Computed properties of Mg2HfZrO6 (I4/m)

This crystal was built from SrHfO3 (Pm-3m) by relaxing it anew from a structure of space group I4/mcm, then replacing 50% of the Hf by Zr in an ordered pattern, then replacing Sr by Mg.

Method
Structure relaxed by PBEsol in the program VASP. Also run on that structure: the hybrid HSE06@PBE (GPAW). Relaxed separately: the machine-learned potential SevenNet-0.

Computing times, on virtual CPUs of a shared server
Method | k-points | One run
PBEsol (VASP) | 7×7×7 | not given
revTPSS (VASP) | 7×7×7 | not given
HSE06@PBE (GPAW) | 4×4×4 | 4.3 min on 6 CPUs
SevenNet-0 | n/a | under 1 s on 1 CPU
One run is the wall time to compute the 10-atom cell from scratch, at fixed geometry with those k-points, plus any analysis of its bands, orbitals and charges, which differs between methods.

A machine-learned potential finds that this structure, once disturbed, distorts and gains at least 307 meV per atom.

Properties
Property | PBEsol | HSE06@PBE | SevenNet-0
Band gap (eV) | 2.04 | 3.65 | n/a
Formation energy (eV/atom) | −2.920 | n/a | −2.802
Volume per atom (Å³) | 12.20 | n/a | 12.71
Harmonic-mean electron mass (m_e) | 0.325 | n/a | n/a

In PBEsol the gap is direct; the valence edge is mainly O p; the conduction edge is mainly Mg s and O s.

Stability
At 0 K, SevenNet-0 finds it unstable, with imaginary vibration at the zone centre (down to 281i cm⁻¹).

Structure
data_Mg2HfZrO6
_symmetry_space_group_name_H-M 'I4/m'
_symmetry_Int_Tables_number 87
_cell_length_a 5.538
_cell_length_b 5.538
_cell_length_c 7.959
_cell_angle_alpha 90
_cell_angle_beta 90
_cell_angle_gamma 90
loop_
_atom_site_label
_atom_site_fract_x
_atom_site_fract_y
_atom_site_fract_z
O1 0.3417 0.1614 0
O2 0 0 0.2508
Mg1 0 0.5 0.25
Hf1 0 0 0.5
Zr1 0 0 0

Hf has 6 O at 1.98 to 2.07 Å; Mg has 8 O at 2.35 to 2.77 Å; Zr has 6 O at 2.00 to 2.09 Å.